Computed properties of MnRh2Pd2In (Pm)

The starting structure is that of MnPd2 (Pnma), with half of the Pd replaced by Rh and half of the Mn replaced by In in one ordered arrangement.

How was it computed?
We optimised the atoms and lattice with plane-wave PBEsol, keeping the symmetry. We then ran r2SCAN on the result. For comparison we relaxed it with the machine-learned potential MACE-MPA-0.

Computing times, on virtual CPUs of a shared Intel Xeon (Granite Rapids) server
Method | k-points | One run
PBEsol | 6×9×4 | 1.8 min on 16 CPUs
r2SCAN | 6×9×4 | 3.4 min on 8 CPUs
MACE-MPA-0 | n/a | under 1 s on 1 CPU
One run is the wall time to compute the 12-atom cell from scratch, at fixed geometry with those k-points, plus any analysis of its bands, orbitals and charges, which differs between methods.

The density of states is a broadened average over interpolated bands, and can be 20% or more from the value at the Fermi level itself. The formation energy's elemental references include antiferromagnetic fcc Mn. Bulk MnRh2Pd2In was computed with parallel spins. At its relaxed geometry under PBEsol, the lower of two antiparallel starts ends within 15 meV per magnetic atom, so the true order is left open.

Where are the atoms?
The crystal is monoclinic (Pm). Its primitive cell in fractional coordinates:
a, b, c = 5.485, 3.912, 8.226 Å; α, β, γ = 90°, 89.85°, 90°
Mn 0.1479 0 0.8991
Mn 0.6502 0 0.6003
Rh 0.6292 0 0.9042
Rh 0.8553 0.5 0.4332
Rh 0.8941 0.5 0.7549
Rh 0.3966 0.5 0.7466
Pd 0.1293 0 0.5881
Pd 0.3647 0.5 0.0718
Pd 0.1053 0 0.2435
Pd 0.6081 0 0.2572
In 0.8612 0.5 0.0871
In 0.3581 0.5 0.414

What does the calculation predict?
Property | Method and value
Formation energy (eV/atom) | PBEsol gives −0.218, MACE-MPA-0 gives −0.260
Bulk modulus (GPa) | MACE-MPA-0 gives 144
Density of states within 0.4 eV of E_F (states/eV per atom) | PBEsol gives 0.89, r2SCAN gives 0.76

What is known of its stability?
At 0 K, MACE-MPA-0 finds no imaginary vibration in a supercell of 48 atoms.